Relaxed structures: Al2InGaO6

A uniaxial stress strained Al2InGaO6 along [11-20]. Positive strain is tensile. Indices refer to the conventional cell of the ordered crystal (R3). The atoms and the rest of the lattice relaxed, so that the only stress is the imposed one.

Al2InGaO6 (R3), -1.6% uniaxial strain along [11-20], relaxed in PBEsol (VASP):
10
Lattice="2.4768 -1.4675 4.4691 0.006 2.9084 4.4571 -2.4643 -1.4673 4.4623" pbc="T T T"
Al 0.001 0.004 2.034
In -0.006 -0.019 4.935
O -0.9 -1.782 5.547
O -1.031 1.675 5.544
O 1.96 0.072 5.555
O 0.946 -1.365 7.728
O -1.599 -0.17 7.719
O 0.687 1.492 7.729
Al 0.012 -0.008 8.671
Ga 0.022 -0.031 11.48

Al2InGaO6 (R3), -0.8% uniaxial strain along [11-20], relaxed in PBEsol (VASP):
10
Lattice="2.4936 -1.4578 4.4575 0.003 2.904 4.4521 -2.4877 -1.4577 4.4542" pbc="T T T"
Al 0 0.002 2.028
In -0.003 -0.009 4.929
O -0.91 -1.768 5.537
O 1.97 0.078 5.541
O -1.046 1.675 5.536
O 0.949 -1.352 7.712
O -1.619 -0.161 7.708
O 0.686 1.495 7.713
Al 0.006 -0.003 8.655
Ga 0.011 -0.014 11.461

Al2InGaO6 (R3), +0.8% uniaxial strain along [11-20], relaxed in PBEsol (VASP):
10
Lattice="2.5277 -1.4419 4.4363 -0.0032 2.8945 4.4416 -2.534 -1.4418 4.4399" pbc="T T T"
Al 0 -0.002 2.017
In 0.003 0.008 4.917
O -0.929 -1.744 5.52
O 1.991 0.086 5.516
O -1.076 1.673 5.52
O 0.955 -1.332 7.683
O -1.659 -0.147 7.687
O 0.685 1.497 7.682
Al -0.006 0.003 8.623
Ga -0.011 0.013 11.425

Al2InGaO6 (R3), +1.6% uniaxial strain along [11-20], relaxed in PBEsol (VASP):
10
Lattice="2.5445 -1.4346 4.426 -0.0066 2.89 4.4365 -2.5573 -1.4345 4.4334" pbc="T T T"
Al -0.001 -0.004 2.011
In 0.005 0.016 4.911
O -0.938 -1.733 5.512
O 2.001 0.089 5.504
O -1.09 1.672 5.513
O 0.956 -1.323 7.669
O -1.68 -0.141 7.678
O 0.683 1.497 7.667
Al -0.012 0.005 8.607
Ga -0.022 0.025 11.408

Al2InGaO6 (R3), +1.6% uniaxial strain along [11-20], other dimensions held, relaxed in PBEsol (VASP):
10
Lattice="2.5509 -1.4496 4.4468 0 2.8992 4.4468 -2.5509 -1.4496 4.4468" pbc="T T T"
Al 0.001 -0.004 2.017
In 0.009 0.006 4.922
O -0.927 -1.751 5.533
O 2.007 0.083 5.528
O -1.08 1.67 5.529
O 0.967 -1.344 7.699
O -1.669 -0.153 7.701
O 0.695 1.495 7.694
Al 0 -0.006 8.636
Ga -0.003 0.005 11.443
